Relaxed structures: TiGeSi

The outermost plane of Ge on both faces of a (010) film of TiGeSi was replaced by C, V or Pd. The film has 12 atoms in its cell. They relaxed, at the in-plane lattice that an earlier step gave it.

A (010) film of TiGeSi, about 9 Å thick (on the ordered crystal's own axes), relaxed in PBEsol:
12
Lattice="4.8377 -0.0004 0 -2.3805 4.2115 0 0 0 19.4617" pbc="T T F"
Ge 4.205 0.418 6.384
Si 1.85 1.691 6.526
Ti -0.573 3.151 6.538
Si -0.59 1.715 8.621
Ti 1.861 3.175 8.613
Ge 1.809 0.376 8.669
Ti 3.051 1.07 10.849
Ge 0.619 2.482 10.792
Si -1.78 3.82 10.841
Ti 0.617 1.046 12.924
Si 0.66 3.797 12.935
Ge 3.015 2.524 13.078

A (010) film of TiGeSi, about 9 Å thick (on the ordered crystal's own axes), with C for the outermost Ge, relaxed in PBEsol:
12
Lattice="4.8377 -0.0004 0 -2.3805 4.2115 0 0 0 19.6933" pbc="T T F"
Si 1.632 1.244 6.691
Ti -0.103 3.039 6.697
C 3.233 2.014 7.094
Si -0.4 1.326 8.592
Ti 2.134 2.922 8.696
Ge -0.316 4.193 8.93
Ge 0.875 2.087 10.764
Ti 3.324 0.817 10.997
Si -1.59 3.432 11.101
C 2.043 4.12 12.599
Ti 1.087 0.933 12.996
Si 0.442 3.35 13.002

A (010) film of TiGeSi, about 9 Å thick (on the ordered crystal's own axes), with V for the outermost Ge, spin-polarized, relaxed in PBEsol:
12
Lattice="4.8377 -0.0004 0 -2.3805 4.2115 0 0 0 19.6933" pbc="T T F"
Si 2.185 1.854 6.405
Ti -0.314 3.166 6.624
V -0.097 0.515 6.794
Si 3.829 1.644 8.724
Ge 1.483 0.23 8.777
Ti 1.476 3.118 8.755
Ti 2.667 1.013 10.938
Ge 0.292 2.336 10.916
Si 2.639 3.75 10.97
V -1.287 2.621 12.899
Ti 0.876 1.06 13.069
Si 0.995 3.959 13.289

A (010) film of TiGeSi, about 9 Å thick (on the ordered crystal's own axes), with Pd for the outermost Ge, relaxed in PBEsol:
12
Lattice="4.8377 -0.0004 0 -2.3805 4.2115 0 0 0 19.6933" pbc="T T F"
Pd 4.254 0.397 6.476
Si 1.856 1.67 6.582
Ti -0.561 3.151 6.708
Si -0.635 1.734 8.731
Ti 1.845 3.182 8.748
Ge 1.803 0.394 8.781
Ti 3.036 1.076 10.945
Ge 0.612 2.499 10.912
Si -1.825 3.839 10.962
Ti 0.629 1.046 12.986
Si 0.665 3.775 13.111
Pd 3.064 2.503 13.217
